Relaxed structures: ZrPtGe

In ZrPtGe, a fraction x of the Zr atoms was replaced by Hf. Every composition used one cell of 12 atoms with 4 of these sites, and the atoms and the lattice relaxed.

HfZrPt2Ge2 (P-4m2), relaxed in PBEsol (GPAW):
{"group": "P-4m2", "cell": {"a": 4.327, "c": 6.12}, "sites": [["Ge", "1b", 0.5, 0.5, 0], ["Ge", "1d", 0, 0, 0.5], ["Hf", "1a", 0, 0, 0], ["Pt", "2g", 0, 0.5, 0.7515], ["Zr", "1c", 0.5, 0.5, 0.5]]}
